Relaxed structures from a DFT study of interstitial W in AlN (P63mc)

They can include metastable forms and reference structures, such as a clean host or a free molecule. Learned potentials proposed many of the starting structures, and made any amorphous part.

A periodic cell (Al78N78W, charge +5, atomic moments summing to 0.9 μB), relaxed in r2SCAN:
157
Lattice="10.8748 2.6908 4.9791 6.2141 5.3816 -9.9581 -1.5535 8.0724 9.9581" pbc="T T T"
Al 7.771 6.282 -7.437
N 4.662 6.29 -5.549
N 7.765 6.282 -5.546
N 10.899 6.274 -5.479
Al 4.682 4.501 -4.966
Al 7.75 4.495 -4.971
Al 6.214 7.183 -4.964
Al 9.304 7.189 -4.995
Al 12.481 7.206 -4.996
N 4.661 4.49 -3.075
N 7.754 4.489 -3.059
N 6.219 7.178 -3.069
N 9.289 7.219 -3.088
N 12.484 7.218 -3.092
N 15.552 7.188 -3.052
N 7.749 9.893 -3.083
N 10.875 9.864 -3.076
N 14.002 9.883 -3.06
Al 10.885 6.441 -2.703
Al 3.131 3.606 -2.467
Al 6.193 3.579 -2.488
Al 4.668 6.281 -2.485
Al 7.757 6.288 -2.495
Al 14.012 6.297 -2.481
Al 6.232 8.949 -2.466
Al 9.311 9.015 -2.481
Al 12.447 9.018 -2.48
Al 15.545 8.982 -2.461
N 1.548 0.901 -0.557
N 3.114 3.571 -0.585
N 6.213 3.569 -0.586
W 10.882 4.699 -0.551
N 4.675 6.271 -0.591
N 7.79 6.265 -0.592
N 13.973 6.273 -0.582
N 10.882 6.524 -0.627
N 6.224 8.971 -0.573
N 9.298 9.02 -0.583
N 12.444 9.028 -0.581
N 10.841 11.648 -0.576
N 7.742 11.686 -0.591
N 13.99 11.704 -0.572
N 4.672 11.655 -0.528
Al 1.562 4.458 -0.013
Al 4.652 4.487 0.005
Al 7.691 4.506 0.029
Al 3.128 7.168 -0.005
Al 6.205 7.179 0.008
Al 9.212 7.29 0.033
Al 12.545 7.297 0.038
Al 7.748 9.9 0.03
Al 10.866 9.879 0.027
Al 14.005 9.902 0.017
Al 12.386 12.499 0.016
Al 9.308 12.555 0.035
Al 3.116 1.799 0.052
Al 4.674 9.838 0.052
Al 6.224 12.562 0.065
N 10.879 4.378 1.713
N 0.008 1.795 1.923
N 3.123 1.781 1.94
N 1.56 4.449 1.877
N 4.66 4.485 1.896
N 7.743 4.502 1.898
N 3.136 7.18 1.886
N 6.228 7.184 1.9
N 9.329 7.17 1.894
N 12.432 7.164 1.898
N 4.676 9.871 1.931
N 7.777 9.876 1.934
N 10.882 9.868 1.932
N 13.983 9.86 1.912
N 15.541 12.527 1.921
N 6.229 12.56 1.946
N 12.438 12.559 1.918
N 9.326 12.555 1.951
Al 1.634 6.225 2.421
Al 3.119 3.582 2.491
Al 6.185 3.596 2.505
Al 4.682 6.276 2.487
Al 7.756 6.303 2.51
Al 10.878 6.299 2.467
Al 3.141 8.959 2.492
Al 6.224 8.969 2.51
Al 9.329 8.98 2.517
Al 12.435 8.975 2.511
Al 13.979 11.632 2.512
Al 4.671 11.662 2.515
Al 7.774 11.66 2.541
Al 10.877 11.657 2.525
Al 9.329 14.345 2.531
Al 12.418 14.336 2.495
Al 9.198 3.651 2.586
Al 15.545 14.202 2.634
N 1.698 6.198 4.325
N 10.878 6.243 4.347
N 0.007 3.612 4.404
N 3.135 3.574 4.385
N 6.237 3.599 4.391
N 9.33 3.592 4.411
N 4.698 6.267 4.383
N 7.79 6.278 4.395
N 3.113 8.956 4.389
N 6.222 8.961 4.412
N 9.335 8.96 4.419
N 12.441 8.952 4.405
N 4.661 11.66 4.407
N 13.998 11.659 4.402
N 12.473 14.364 4.375
N 7.783 11.657 4.482
N 10.887 11.66 4.467
Al 1.597 4.433 4.983
Al 4.676 4.483 4.982
Al 7.765 4.505 5.016
Al 10.877 4.49 5.027
Al 3.184 7.167 4.978
Al 6.231 7.16 4.979
Al 9.335 7.16 4.987
Al 7.771 9.833 4.987
Al 10.896 9.836 4.981
Al 1.641 9.891 5.015
Al 4.671 9.867 4.975
Al 9.336 12.553 4.973
Al 12.468 12.568 4.981
Al 13.997 15.255 5.03
N -0.072 7.221 6.804
N 6.208 7.144 6.875
N 3.094 7.179 6.874
N 9.337 7.178 6.901
N 7.76 9.824 6.924
N 10.905 9.834 6.914
N 1.583 9.881 6.883
N 4.648 9.867 6.871
N 12.46 12.576 6.89
N 9.332 12.584 7.139
Al 6.153 8.917 7.413
Al 9.337 8.954 7.445
Al 7.687 11.608 7.371
Al 10.98 11.614 7.373
Al 1.578 6.275 7.486
Al 4.652 6.266 7.481
Al 7.773 6.288 7.481
Al 10.889 6.274 7.485
Al 3.128 8.961 7.492
Al 0.128 9.032 7.575
N 6.078 8.888 9.322
N 3.075 8.957 9.385
N 9.334 9.073 9.444
N 7.765 11.576 9.381
N 10.899 11.583 9.378
Al 7.574 9.695 9.774
Al 11.09 9.704 9.783
Al 9.334 7.158 9.996
Al 4.594 9.858 9.976
Al 9.325 10.702 10.973
N 7.849 9.904 11.781
N 4.677 9.867 11.877

A periodic cell (Al32N32W, charge +4, atomic moments summing to 1.7 μB), relaxed in r2SCAN:
65
Lattice="7.7677 2.6908 -4.9791 -1.5535 8.0724 -4.9791 7.7677 2.6908 4.9791" pbc="T T T"
N 7.783 9.844 -7.993
N 4.683 9.88 -7.971
Al 6.229 8.95 -7.457
Al 2.95 7.07 -5.894
N 7.889 6.179 -5.613
N 4.666 6.307 -5.555
N 3.153 8.932 -5.548
N 6.145 8.91 -5.503
N 9.305 8.941 -5.471
N 10.844 11.665 -5.375
Al 4.679 10.076 -5.171
Al 6.426 7.055 -5.15
Al 7.802 4.419 -4.965
Al 9.373 7.114 -4.97
Al 7.739 9.873 -4.952
Al 4.637 4.451 -4.934
Al 0 7.152 -4.914
Al 10.837 9.852 -4.875
Al 12.431 12.568 -4.895
W 4.432 7.92 -4.074
N 1.579 4.5 -3.058
N 7.764 4.473 -3.082
N 9.281 7.106 -3.098
N 6.137 7.164 -3.078
N 4.606 9.784 -3.082
N 7.702 9.865 -3.081
N 4.646 4.463 -3.048
N 10.85 4.475 -3.026
N 12.42 7.121 -3.017
N 14.027 9.85 -3.009
N 10.838 9.832 -2.871
N 3.157 7.199 -2.814
Al 9.149 8.854 -2.591
Al 12.518 8.902 -2.564
Al 10.86 11.747 -2.563
Al 6.224 3.625 -2.512
Al 9.297 3.576 -2.456
Al 7.769 6.223 -2.458
Al 3.097 3.571 -2.448
Al 1.532 6.248 -2.401
Al 10.836 6.264 -2.444
Al 6.255 9.005 -2.354
Al 4.675 6.105 -2.243
Al 2.964 9.056 -2.237
N 9.194 8.89 -0.678
N 1.583 0.841 -0.554
N 3.153 3.544 -0.555
N 9.294 3.575 -0.565
N 6.209 3.716 -0.617
N 7.749 6.285 -0.57
N 10.856 6.281 -0.558
N 13.973 6.261 -0.557
N 6.187 8.963 -0.509
N 4.643 6.271 -0.404
Al 7.778 4.51 0.026
Al 9.309 7.169 0.025
Al 3.087 1.767 0.063
Al 4.643 4.455 0.087
Al 10.803 4.507 0.074
Al 6.235 7.176 0.072
N 7.753 4.441 1.913
N 10.833 4.483 1.954
Al 6.215 3.572 2.533
Al 9.305 3.567 2.535
Al 7.834 6.229 2.461

A periodic cell (Al78N78W, charge +4, atomic moments summing to 1.7 μB), relaxed in r2SCAN:
157
Lattice="10.8748 2.6908 4.9791 6.2141 5.3816 -9.9581 -1.5535 8.0724 9.9581" pbc="T T T"
Al 7.858 6.229 -7.534
N 7.911 6.192 -5.628
N 4.686 6.327 -5.584
N 10.906 6.253 -5.577
Al 6.453 7.074 -5.186
Al 12.444 7.13 -4.995
Al 9.395 7.156 -4.973
Al 4.666 4.456 -4.938
N 4.669 4.453 -3.053
N 7.759 4.488 -3.072
N 12.415 7.102 -3.106
N 15.554 7.14 -3.072
N 6.15 7.178 -3.122
N 9.309 7.166 -3.075
N 7.759 9.863 -3.068
N 10.811 9.874 -3.113
N 13.964 9.842 -2.904
Al 12.247 8.855 -2.625
Al 15.642 8.907 -2.608
Al 3.101 3.563 -2.459
Al 6.234 3.556 -2.455
Al 10.859 6.235 -2.467
Al 7.795 6.25 -2.464
Al 13.984 6.266 -2.466
Al 9.302 8.957 -2.467
Al 6.292 9.01 -2.379
Al 4.697 6.103 -2.281
Al 13.837 9.772 -0.957
N 12.314 8.897 -0.704
N 1.573 0.876 -0.574
N 3.123 3.586 -0.564
N 6.223 3.584 -0.558
N 7.75 6.287 -0.582
N 10.862 6.269 -0.57
N 13.99 6.311 -0.571
N 9.306 8.957 -0.575
N 4.674 11.624 -0.602
N 7.782 11.639 -0.585
N 10.898 11.639 -0.588
N 14.04 11.642 -0.608
N 4.683 6.256 -0.469
N 6.21 8.955 -0.541
Al 3.136 1.781 -0.005
Al 1.578 4.481 0.029
Al 7.761 4.495 0.045
Al 10.869 4.488 0.033
Al 9.318 7.169 0.031
Al 12.412 7.154 0.013
Al 7.783 9.865 0.043
Al 10.854 9.854 0.007
Al 6.233 12.53 -0.005
Al 9.331 12.547 0.003
Al 12.404 12.561 0.022
Al 4.675 4.438 0.086
Al 3.11 7.166 0.075
Al 6.237 7.169 0.091
Al 4.674 9.866 0.075
W 15.327 10.634 0.864
N 0.059 1.79 1.929
N 3.145 1.791 1.886
N 1.567 4.485 1.934
N 10.879 4.479 1.94
N 3.118 7.173 1.95
N 9.328 7.166 1.937
N 12.446 7.188 1.911
N 4.677 9.854 1.947
N 7.786 9.851 1.926
N 10.907 9.858 1.904
N 6.224 12.521 1.888
N 9.328 12.545 1.898
N 15.509 12.486 1.851
N 12.412 12.566 1.909
N 4.672 4.472 1.967
N 7.776 4.486 1.955
N 6.237 7.168 1.968
N 14.049 9.892 2.101
Al 3.115 3.568 2.504
Al 6.226 3.581 2.534
Al 9.329 3.591 2.531
Al 1.564 6.285 2.516
Al 4.669 6.277 2.525
Al 10.886 6.276 2.511
Al 12.406 8.945 2.544
Al 3.114 8.967 2.531
Al 6.233 8.966 2.533
Al 9.337 8.962 2.512
Al 4.686 11.636 2.517
Al 7.785 11.642 2.497
Al 10.857 11.653 2.506
Al 9.343 14.336 2.485
Al 12.424 14.368 2.504
Al 7.785 6.273 2.554
Al 13.851 11.764 2.686
N -0.058 3.546 4.428
N 3.081 3.56 4.4
N 1.54 6.269 4.414
N 4.655 6.28 4.414
N 10.897 6.277 4.422
N 3.108 8.977 4.421
N 6.22 8.971 4.419
N 9.345 8.97 4.414
N 12.452 8.966 4.421
N 7.793 11.635 4.391
N 4.665 11.676 4.412
N 10.896 11.658 4.398
N 12.452 14.332 4.396
N 6.217 3.576 4.459
N 9.33 3.58 4.467
N 7.783 6.267 4.488
N 13.984 11.669 4.495
Al 1.572 4.493 5.006
Al 4.629 4.49 4.956
Al 7.765 4.467 5.004
Al 10.917 4.481 4.972
Al 3.106 7.182 4.996
Al 6.196 7.186 4.986
Al 9.357 7.191 4.984
Al 1.564 9.883 5.002
Al 4.664 9.863 5.002
Al 7.777 9.859 4.984
Al 10.898 9.876 4.995
Al 6.257 12.497 4.993
Al 9.334 12.538 4.988
Al 13.999 15.21 4.981
Al 12.409 12.565 5.051
N -0.001 7.157 6.886
N 3.104 7.174 6.891
N 6.199 7.185 6.893
N 9.358 7.215 6.922
N 1.556 9.861 6.9
N 4.665 9.862 6.898
N 7.756 9.879 6.881
N 10.909 9.89 6.885
N 9.317 12.537 6.888
N 12.436 12.559 6.925
Al 7.774 6.381 7.345
Al 10.904 6.283 7.435
Al 9.337 9.062 7.414
Al 1.566 6.287 7.485
Al 4.644 6.276 7.471
Al 0.008 8.962 7.484
Al 3.114 8.965 7.481
Al 6.213 8.984 7.481
Al 7.765 11.665 7.489
Al 10.88 11.675 7.498
N 9.329 9.131 9.321
N 3.131 8.956 9.376
N 6.239 8.956 9.386
N 7.752 11.692 9.389
N 10.884 11.699 9.393
Al 9.355 7.418 9.73
Al 4.67 9.859 9.978
Al 7.742 9.925 9.976
Al 10.911 9.931 9.975
N 4.674 9.872 11.879
N 7.776 9.863 11.876
Al 9.324 8.993 12.454

A periodic cell (Al78N78W, charge +3, atomic moments summing to 0.9 μB), relaxed in r2SCAN:
157
Lattice="10.8748 2.6908 4.9791 6.2141 5.3816 -9.9581 -1.5535 8.0724 9.9581" pbc="T T T"
Al 7.779 6.284 -7.43
N 4.662 6.284 -5.538
N 7.772 6.289 -5.544
N 10.897 6.26 -5.498
Al 4.667 4.493 -4.961
Al 7.744 4.5 -4.985
Al 6.215 7.177 -4.956
Al 9.323 7.173 -4.962
Al 12.456 7.186 -4.963
N 4.656 4.492 -3.067
N 7.719 4.507 -3.101
N 6.214 7.179 -3.059
N 9.304 7.189 -3.064
N 12.457 7.186 -3.069
N 7.751 9.888 -3.061
N 10.867 9.857 -3.052
N 15.548 7.182 -3.035
N 13.979 9.869 -3.027
Al 3.127 3.612 -2.457
Al 6.192 3.591 -2.478
Al 4.665 6.28 -2.473
Al 7.757 6.284 -2.476
Al 14 6.286 -2.464
Al 10.879 6.382 -2.513
Al 6.226 8.95 -2.461
Al 9.309 8.983 -2.461
Al 12.428 8.98 -2.453
Al 15.539 8.976 -2.448
N 3.104 3.573 -0.567
N 6.176 3.576 -0.576
N 4.669 6.275 -0.576
N 7.771 6.273 -0.572
N 13.979 6.274 -0.567
N 10.876 6.401 -0.578
N 6.219 8.974 -0.567
N 9.304 8.982 -0.561
N 12.43 8.98 -0.558
N 10.848 11.641 -0.565
N 7.744 11.676 -0.58
N 13.978 11.675 -0.559
N 1.569 0.902 -0.487
W 10.88 4.409 -0.529
N 4.668 11.658 -0.518
Al 1.556 4.469 0.014
Al 4.64 4.49 0.021
Al 7.684 4.498 0.02
Al 3.122 7.172 0.006
Al 6.21 7.179 0.017
Al 9.284 7.209 0.047
Al 7.761 9.879 0.034
Al 10.867 9.859 0.034
Al 13.987 9.871 0.021
Al 12.397 12.511 0.024
Al 9.313 12.551 0.037
Al 3.136 1.806 0.083
Al 12.464 7.21 0.051
Al 4.671 9.84 0.055
Al 6.226 12.555 0.086
N 0.007 1.792 1.948
N 1.562 4.455 1.908
N 4.65 4.489 1.917
N 7.724 4.509 1.915
N 3.124 7.182 1.903
N 6.214 7.185 1.914
N 9.319 7.165 1.929
N 12.429 7.158 1.931
N 4.681 9.869 1.932
N 7.779 9.876 1.937
N 10.883 9.868 1.939
N 13.981 9.855 1.916
N 15.537 12.531 1.917
N 9.33 12.552 1.943
N 12.44 12.567 1.927
N 3.136 1.786 1.961
N 10.875 4.438 1.987
N 6.232 12.553 1.965
Al 3.114 3.583 2.521
Al 6.179 3.594 2.519
Al 1.608 6.237 2.456
Al 4.669 6.28 2.505
Al 7.747 6.307 2.522
Al 10.872 6.29 2.51
Al 3.139 8.968 2.502
Al 6.226 8.97 2.515
Al 9.328 8.969 2.515
Al 12.435 8.962 2.512
Al 13.979 11.63 2.505
Al 4.667 11.657 2.524
Al 10.878 11.659 2.53
Al 9.34 14.337 2.542
Al 12.427 14.355 2.496
Al 7.784 11.659 2.551
Al 15.539 14.203 2.637
Al 9.173 3.704 2.668
N 0.003 3.597 4.417
N 3.127 3.571 4.415
N 6.222 3.589 4.412
N 1.646 6.211 4.363
N 4.683 6.266 4.403
N 7.776 6.269 4.414
N 10.875 6.262 4.404
N 3.146 8.958 4.4
N 6.225 8.957 4.41
N 9.333 8.955 4.411
N 12.447 8.955 4.406
N 4.656 11.655 4.41
N 14.003 11.658 4.393
N 12.464 14.374 4.377
N 9.307 3.598 4.483
N 7.781 11.658 4.476
N 10.887 11.661 4.458
Al 1.58 4.444 4.999
Al 4.666 4.48 5.007
Al 3.154 7.168 4.987
Al 6.221 7.162 4.996
Al 9.326 7.162 5.001
Al 7.775 9.832 4.982
Al 10.894 9.834 4.973
Al 1.642 9.879 5.003
Al 4.683 9.866 4.989
Al 9.335 12.55 5.032
Al 12.472 12.574 4.962
Al 7.74 4.501 5.056
Al 10.875 4.499 5.053
Al 13.985 15.251 5.05
N 12.49 12.587 6.845
N 6.202 7.147 6.892
N -0.072 7.246 6.855
N 3.092 7.18 6.89
N 9.324 7.162 6.905
N 7.756 9.818 6.887
N 10.902 9.82 6.877
N 1.597 9.887 6.896
N 4.663 9.871 6.888
N 9.329 12.537 7.082
Al 7.651 11.614 7.345
Al 11.007 11.614 7.342
Al 6.177 8.926 7.443
Al 9.331 8.951 7.438
Al 1.564 6.282 7.49
Al 4.649 6.263 7.492
Al 7.764 6.279 7.499
Al 10.882 6.274 7.498
Al 3.137 8.966 7.498
Al 0.149 9.083 7.653
N 7.56 11.571 9.237
N 11.093 11.572 9.232
N 6.127 8.901 9.352
N 3.089 8.958 9.395
N 9.327 9 9.382
Al 7.638 9.776 9.783
Al 11.015 9.778 9.788
Al 9.324 7.16 9.977
Al 4.623 9.862 9.977
Al 9.324 10.84 11.18
N 7.846 9.935 11.83
N 4.676 9.872 11.88

A periodic cell (Al32N32W, charge +5, atomic moments summing to 0.9 μB), relaxed in r2SCAN:
65
Lattice="7.7677 2.6908 -4.9791 -1.5535 8.0724 -4.9791 7.7677 2.6908 4.9791" pbc="T T T"
N 7.82 9.853 -8.003
N 4.63 9.843 -7.857
Al 6.311 8.927 -7.531
Al 4.528 9.789 -5.883
N 2.998 8.927 -5.653
N 9.439 8.915 -5.618
N 4.643 6.318 -5.542
N 7.762 6.295 -5.509
N 6.227 9.075 -5.528
N 10.863 11.675 -5.493
Al 7.965 9.776 -5.151
Al 3.091 7.2 -4.96
Al 6.181 7.196 -4.951
Al 9.377 7.157 -4.986
Al 10.927 9.846 -4.98
Al 7.79 4.543 -4.858
Al 4.555 4.556 -4.892
Al 0.027 7.189 -4.909
Al 12.393 12.543 -4.867
N 1.536 4.459 -3.068
N 3.132 7.221 -3.064
N 6.182 7.214 -3.07
N 9.339 7.227 -3.109
N 10.843 9.843 -3.109
N 7.66 9.937 -3.101
N 4.6 4.532 -3.023
N 10.919 4.511 -3.024
N 12.412 7.203 -3.006
N 13.984 9.842 -3.014
N 7.795 4.539 -2.862
N 4.723 9.957 -2.885
Al 6.146 3.655 -2.67
Al 7.781 6.451 -2.571
Al 10.708 11.579 -2.582
Al 9.42 3.55 -2.532
Al 1.626 6.243 -2.52
Al 10.852 6.312 -2.453
Al 9.347 8.966 -2.467
Al 0.004 3.592 -2.447
Al 3.086 3.598 -2.441
Al 4.65 6.304 -2.439
Al 3.082 8.958 -2.41
Al 12.391 9.002 -2.449
Al 6.265 8.832 -2.244
Al 7.804 4.657 -0.813
N 7.763 6.424 -0.663
N 9.268 3.541 -0.555
N 3.161 3.574 -0.553
N 6.281 3.572 -0.565
N 4.711 6.271 -0.551
N 10.845 6.295 -0.568
N 9.301 8.998 -0.584
N 1.541 0.927 -0.445
N 6.199 8.988 -0.421
N 13.958 6.314 -0.306
Al 10.838 4.525 0.035
Al 9.312 7.206 0.02
Al 3.139 1.818 0.064
Al 4.663 4.504 0.077
Al 6.219 7.15 0.085
W 7.494 2.707 0.978
N 10.811 4.512 1.909
N 7.71 4.391 2.039
Al 9.38 3.666 2.68
Al 6.058 3.773 2.839

A periodic cell (Al78N78W, charge +5, atomic moments summing to 0.8 μB), relaxed in r2SCAN:
157
Lattice="10.8748 2.6908 4.9791 6.2141 5.3816 -9.9581 -1.5535 8.0724 9.9581" pbc="T T T"
Al 7.782 6.271 -7.436
N 10.912 6.282 -5.563
N 4.659 6.284 -5.545
N 7.794 6.28 -5.516
Al 4.618 4.505 -4.982
Al 7.814 4.508 -4.958
Al 6.207 7.183 -4.993
Al 9.361 7.201 -4.982
Al 12.434 7.164 -4.896
N 4.622 4.503 -3.076
N 6.176 7.214 -3.102
N 9.379 7.22 -3.099
N 7.758 9.846 -3.072
N 12.445 7.171 -3.03
N 15.564 7.161 -2.996
N 10.883 9.874 -3.027
N 13.997 9.853 -3.03
N 7.807 4.528 -2.904
Al 6.164 3.632 -2.729
Al 7.779 6.488 -2.597
Al 3.076 3.585 -2.488
Al 4.648 6.3 -2.483
Al 10.892 6.289 -2.466
Al 6.196 8.994 -2.468
Al 9.331 8.998 -2.456
Al 13.99 6.273 -2.45
Al 12.436 8.967 -2.449
Al 15.553 8.967 -2.45
Al 7.815 4.649 -0.867
N 7.772 6.414 -0.683
N 1.543 0.883 -0.573
N 3.142 3.569 -0.589
N 6.284 3.554 -0.618
N 4.685 6.265 -0.584
N 10.854 6.261 -0.576
N 13.968 6.276 -0.566
N 6.198 8.99 -0.569
N 9.324 8.992 -0.564
N 12.424 8.973 -0.561
N 7.75 11.648 -0.57
N 4.64 11.67 -0.586
N 10.88 11.695 -0.571
N 13.98 11.683 -0.57
Al 3.088 1.785 0.004
Al 1.564 4.477 -0.005
Al 4.642 4.502 0.018
Al 10.879 4.49 0.025
Al 3.117 7.17 0.01
Al 6.203 7.207 0.007
Al 9.338 7.208 0.008
Al 12.416 7.179 0.014
Al 4.657 9.872 0.046
Al 7.76 9.863 0.032
Al 10.879 9.876 0.017
Al 13.975 9.867 0.016
Al 9.3 12.531 0.01
Al 12.428 12.536 0.035
Al 6.211 12.551 0.037
W 7.511 2.683 0.914
N 0.024 1.778 1.938
N 3.138 1.791 1.907
N 1.557 4.477 1.889
N 4.637 4.501 1.904
N 10.86 4.475 1.909
N 9.313 7.143 1.897
N 3.116 7.186 1.91
N 6.224 7.161 1.905
N 12.417 7.171 1.908
N 7.773 9.86 1.942
N 10.874 9.86 1.912
N 13.978 9.866 1.911
N 12.434 12.534 1.919
N 9.336 12.565 1.911
N 15.513 12.579 1.901
N 6.288 1.847 2.012
N 7.731 4.366 1.959
N 4.672 9.871 1.962
N 6.221 12.547 1.953
Al 3.08 3.591 2.5
Al 1.573 6.267 2.478
Al 4.649 6.309 2.497
Al 7.768 6.286 2.481
Al 10.88 6.283 2.501
Al 3.116 8.965 2.526
Al 6.224 8.961 2.517
Al 9.332 8.951 2.491
Al 12.429 8.964 2.494
Al 10.87 11.63 2.511
Al 14 11.628 2.519
Al 7.777 11.65 2.517
Al 9.279 14.313 2.529
Al 9.408 3.637 2.634
Al 4.683 11.652 2.572
Al 6.059 3.764 2.742
Al 12.515 14.171 2.687
N 0.02 3.573 4.382
N 3.125 3.596 4.389
N 7.779 6.235 4.37
N 1.577 6.257 4.375
N 4.68 6.26 4.391
N 10.892 6.252 4.391
N 9.347 8.94 4.39
N 3.101 8.956 4.449
N 12.454 8.956 4.389
N 7.789 11.659 4.448
N 10.897 11.656 4.402
N 13.992 11.66 4.413
N 6.207 3.592 4.524
N 9.328 3.568 4.466
N 6.222 8.95 4.452
N 4.683 11.651 4.546
N 12.451 14.34 4.49
Al 7.813 9.839 4.946
Al 1.559 4.472 4.984
Al 10.9 4.484 5.034
Al 3.115 7.13 4.959
Al 6.233 7.13 4.975
Al 9.341 7.142 4.966
Al 4.657 9.82 4.986
Al 10.905 9.849 4.964
Al 1.515 9.869 4.957
Al 9.365 12.559 4.987
Al 4.626 4.502 5.066
Al 7.788 4.485 5.061
Al 12.445 12.51 5.054
Al 14.01 15.24 5.085
N 3.09 7.1 6.85
N 1.49 9.874 6.847
N 6.23 7.137 6.885
N 9.33 7.133 6.86
N -0.013 7.172 6.876
N 7.831 9.832 6.875
N 10.909 9.866 6.858
N 9.357 12.568 6.886
N 12.443 12.55 6.932
N 4.641 9.816 7.04
Al 2.917 8.847 7.34
Al 6.324 8.899 7.344
Al 9.419 8.907 7.399
Al 7.88 11.605 7.371
Al 1.535 6.236 7.489
Al 4.66 6.27 7.493
Al 7.793 6.253 7.494
Al 10.892 6.265 7.469
Al -0.021 8.96 7.491
Al 10.898 11.642 7.477
Al 4.531 9.76 9.001
N 3.001 8.9 9.261
N 9.448 8.89 9.306
N 6.236 9.052 9.37
N 7.722 11.594 9.36
N 10.841 11.636 9.371
Al 7.978 9.757 9.75
Al 9.357 7.123 9.964
Al 10.939 9.85 9.954
N 7.668 9.918 11.772
Al 9.363 8.95 12.471

A periodic cell (Al32N32W, charge +2, atomic moments summing to 1.7 μB), relaxed in r2SCAN:
65
Lattice="7.7677 2.6908 -4.9791 -1.5535 8.0724 -4.9791 7.7677 2.6908 4.9791" pbc="T T T"
W 5.999 10.635 -9.14
N 7.763 9.813 -8.059
N 4.696 9.894 -7.705
Al 3.114 8.972 -7.414
Al 6.225 8.866 -7.271
Al 12.314 12.495 -5.835
N 10.765 11.602 -5.679
N 4.708 6.276 -5.554
N 7.787 6.431 -5.621
N 9.337 8.989 -5.562
N 3.082 8.96 -5.484
N 6.225 8.981 -5.406
Al 7.751 4.734 -5.099
Al 3.166 7.148 -4.982
Al 9.35 7.22 -4.971
Al 10.887 9.881 -4.975
Al 4.663 4.484 -4.946
Al 6.215 7.181 -4.928
Al 4.638 9.88 -4.944
Al 7.808 9.884 -4.945
N 1.575 4.483 -3.1
N 7.709 4.497 -3.082
N 10.81 4.493 -3.097
N 3.092 7.128 -3.108
N 6.219 7.145 -3.057
N 9.318 7.158 -3.084
N 12.386 7.201 -3.058
N 7.824 9.876 -3.054
N 10.906 9.899 -3.083
N 13.981 9.864 -3.063
N 4.647 4.49 -3.045
N 4.638 9.864 -2.891
Al 2.965 8.889 -2.601
Al 6.311 8.924 -2.573
Al 0.025 3.635 -2.53
Al 3.102 3.58 -2.482
Al 1.565 6.245 -2.475
Al 4.649 6.281 -2.469
Al 7.773 6.28 -2.463
Al 10.865 6.27 -2.47
Al 9.389 8.951 -2.538
Al 12.43 8.983 -2.471
Al 9.315 3.597 -2.442
Al 6.12 3.658 -2.29
N 6.295 8.94 -0.653
N 9.468 8.888 -0.656
N 3.095 3.583 -0.586
N 9.303 3.59 -0.566
N 10.914 6.243 -0.577
N 4.663 6.296 -0.579
N 7.783 6.279 -0.572
N 14.001 6.359 -0.647
N 1.48 0.848 -0.54
N 6.195 3.631 -0.425
Al 7.987 9.713 -0.12
Al 3.068 1.8 0.01
Al 4.609 4.521 0.045
Al 7.787 4.51 0.044
Al 10.875 4.47 0.025
Al 9.37 7.127 -0.005
Al 6.219 7.168 0.02
N 7.803 4.516 1.933
N 10.887 4.471 1.932
Al 6.208 3.704 2.408
Al 9.331 3.584 2.503

A periodic cell (Al32N32W, charge +5, net moment 1 μB), relaxed in HSE06:
65
Lattice="7.7677 2.6908 -4.9791 -1.5535 8.0724 -4.9791 7.7677 2.6908 4.9791" pbc="T T T"
N 4.662 9.909 -8.096
N 7.753 9.874 -8.045
Al 6.176 8.965 -7.546
Al 3.204 9.073 -7.382
N 6.077 8.933 -5.656
N 4.624 6.337 -5.624
N 7.742 6.332 -5.594
N 10.871 11.613 -5.569
N 3.06 9.016 -5.525
N 9.319 9.105 -5.518
Al 7.566 9.737 -5.172
Al 11.07 9.737 -5.162
Al 4.737 4.603 -4.979
Al 7.726 4.551 -4.987
Al -0.028 7.219 -4.968
Al 3.096 7.203 -4.974
Al 6.179 7.185 -5.011
Al 9.284 7.212 -5.022
Al 4.631 9.904 -4.979
Al 12.481 12.613 -4.986
Al 9.309 10.756 -3.988
N 12.431 7.251 -3.151
N 7.835 9.957 -3.167
N 10.78 9.951 -3.163
N 4.649 4.488 -3.115
N 7.747 4.521 -3.097
N 3.122 7.181 -3.074
N 6.233 7.226 -3.123
N 9.287 7.213 -3.13
N 4.679 9.911 -3.091
N 13.955 9.895 -3.148
N 1.547 4.519 -3.047
N 10.872 4.539 -2.836
Al 10.874 6.442 -2.701
Al 9.229 3.571 -2.578
Al 4.712 6.283 -2.568
Al 3.192 8.949 -2.581
Al -0.042 3.64 -2.5
Al 3.102 3.623 -2.522
Al 6.214 3.619 -2.512
Al 1.557 6.324 -2.508
Al 7.755 6.298 -2.515
Al 6.216 8.996 -2.519
Al 12.434 9.021 -2.533
Al 9.295 8.882 -2.382
N 4.788 6.236 -0.686
N 9.324 3.537 -0.579
N 3.097 3.608 -0.595
N 6.242 3.585 -0.621
W 10.869 4.717 -0.561
N 7.82 6.29 -0.614
N 13.953 6.307 -0.62
N 10.858 6.535 -0.649
N 6.227 9.004 -0.633
N 9.291 9.03 -0.557
N 1.533 0.952 -0.544
Al 4.708 4.476 -0.066
Al 6.263 7.201 -0.05
Al 3.077 1.839 0.014
Al 7.71 4.533 0.021
Al 9.225 7.286 0.067
N 10.86 4.425 1.709
N 7.728 4.539 1.893
Al 6.185 3.635 2.468
Al 9.19 3.696 2.579
